Relaxed structures: Y6As2Sb3Bi

Biaxial strain was applied to Y6As2Sb3Bi in the (001) plane. Positive strain is tensile. Indices refer to the conventional cell of the ordered crystal (C2/m). The atoms and the rest of the lattice relaxed, so that the only stress is the imposed one.

Y6As2Sb3Bi (C2/m), relaxed in PBEsol (VASP):
{"group": "C2/m", "cell": {"a": 18.538, "b": 4.241, "c": 8.539, "beta": 103.3}, "sites": [["As", "4i", 0.1684, 0.5, 0.3358], ["Bi", "2a", 0, 0, 0], ["Sb", "2c", 0, 0, 0.5], ["Sb", "4i", 0.163, 0.5, 0.8318], ["Y", "4i", 0.0071, 0.5, 0.2582], ["Y", "4i", 0.1709, 0, 0.0985], ["Y", "4i", 0.1712, 0, 0.5743]]}

Y6As2Sb3Bi (C2/m), -0.5% biaxial strain in the (001) plane, relaxed in r2SCAN (VASP):
{"group": "C2/m", "cell": {"a": 18.703, "b": 4.286, "c": 8.673, "beta": 103.09}, "sites": [["As", "4i", 0.1683, 0.5, 0.3362], ["Bi", "2a", 0, 0, 0], ["Sb", "2c", 0, 0, 0.5], ["Sb", "4i", 0.1638, 0.5, 0.832], ["Y", "4i", 0.0064, 0.5, 0.2574], ["Y", "4i", 0.1704, 0, 0.0979], ["Y", "4i", 0.1712, 0, 0.575]]}

Y6As2Sb3Bi (C2/m), -0.5% biaxial strain in the (001) plane, relaxed in PBEsol (VASP):
{"group": "C2/m", "cell": {"a": 18.445, "b": 4.22, "c": 8.566, "beta": 103.03}, "sites": [["As", "4i", 0.1685, 0.5, 0.336], ["Bi", "2a", 0, 0, 0], ["Sb", "2c", 0, 0, 0.5], ["Sb", "4i", 0.1629, 0.5, 0.832], ["Y", "4i", 0.0072, 0.5, 0.2582], ["Y", "4i", 0.1709, 0, 0.0989], ["Y", "4i", 0.1711, 0, 0.5744]]}

Y6As2Sb3Bi (C2/m), -1% biaxial strain in the (001) plane, relaxed in r2SCAN (VASP):
{"group": "C2/m", "cell": {"a": 18.609, "b": 4.264, "c": 8.698, "beta": 102.88}, "sites": [["As", "4i", 0.1684, 0.5, 0.3363], ["Bi", "2a", 0, 0, 0], ["Sb", "2c", 0, 0, 0.5], ["Sb", "4i", 0.1637, 0.5, 0.8321], ["Y", "4i", 0.0064, 0.5, 0.2574], ["Y", "4i", 0.1705, 0, 0.0982], ["Y", "4i", 0.1711, 0, 0.575]]}

Y6As2Sb3Bi (C2/m), -1% biaxial strain in the (001) plane, relaxed in PBEsol (VASP):
{"group": "C2/m", "cell": {"a": 18.352, "b": 4.199, "c": 8.592, "beta": 102.76}, "sites": [["As", "4i", 0.1685, 0.5, 0.3362], ["Bi", "2a", 0, 0, 0], ["Sb", "2c", 0, 0, 0.5], ["Sb", "4i", 0.1628, 0.5, 0.8322], ["Y", "4i", 0.0072, 0.5, 0.2582], ["Y", "4i", 0.171, 0, 0.5745], ["Y", "4i", 0.171, 0, 0.0992]]}

Y6As2Sb3Bi (C2/m), -1.5% biaxial strain in the (001) plane, relaxed in r2SCAN (VASP):
{"group": "C2/m", "cell": {"a": 18.515, "b": 4.243, "c": 8.723, "beta": 102.68}, "sites": [["As", "4i", 0.1684, 0.5, 0.3364], ["Bi", "2a", 0, 0, 0], ["Sb", "2c", 0, 0, 0.5], ["Sb", "4i", 0.1636, 0.5, 0.8323], ["Y", "4i", 0.0064, 0.5, 0.2575], ["Y", "4i", 0.1705, 0, 0.0985], ["Y", "4i", 0.171, 0, 0.575]]}

Y6As2Sb3Bi (C2/m), -1.5% biaxial strain in the (001) plane, relaxed in PBEsol (VASP):
{"group": "C2/m", "cell": {"a": 18.26, "b": 4.177, "c": 8.618, "beta": 102.48}, "sites": [["As", "4i", 0.1685, 0.5, 0.3364], ["Bi", "2a", 0, 0, 0], ["Sb", "2c", 0, 0, 0.5], ["Sb", "4i", 0.1626, 0.5, 0.8325], ["Y", "4i", 0.0073, 0.5, 0.2583], ["Y", "4i", 0.1709, 0, 0.5746], ["Y", "4i", 0.1711, 0, 0.0996]]}

Y6As2Sb3Bi (C2/m), -1.5% biaxial strain in the (001) plane, other dimensions held, relaxed in r2SCAN (VASP):
{"group": "C2/m", "cell": {"a": 18.515, "b": 4.243, "c": 8.642, "beta": 103.1}, "sites": [["As", "4i", 0.1683, 0.5, 0.3361], ["Bi", "2a", 0, 0, 0], ["Sb", "2c", 0, 0, 0.5], ["Sb", "4i", 0.1636, 0.5, 0.832], ["Y", "4i", 0.0065, 0.5, 0.2574], ["Y", "4i", 0.1704, 0, 0.098], ["Y", "4i", 0.1711, 0, 0.5748]]}

Y6As2Sb3Bi (C2/m), -1.5% biaxial strain in the (001) plane, other dimensions held, relaxed in PBEsol (VASP):
{"group": "C2/m", "cell": {"a": 18.26, "b": 4.177, "c": 8.533, "beta": 103.11}, "sites": [["As", "4i", 0.1685, 0.5, 0.3359], ["Bi", "2a", 0, 0, 0], ["Sb", "2c", 0, 0, 0.5], ["Sb", "4i", 0.1627, 0.5, 0.832], ["Y", "4i", 0.0073, 0.5, 0.2582], ["Y", "4i", 0.1709, 0, 0.099], ["Y", "4i", 0.171, 0, 0.5743]]}
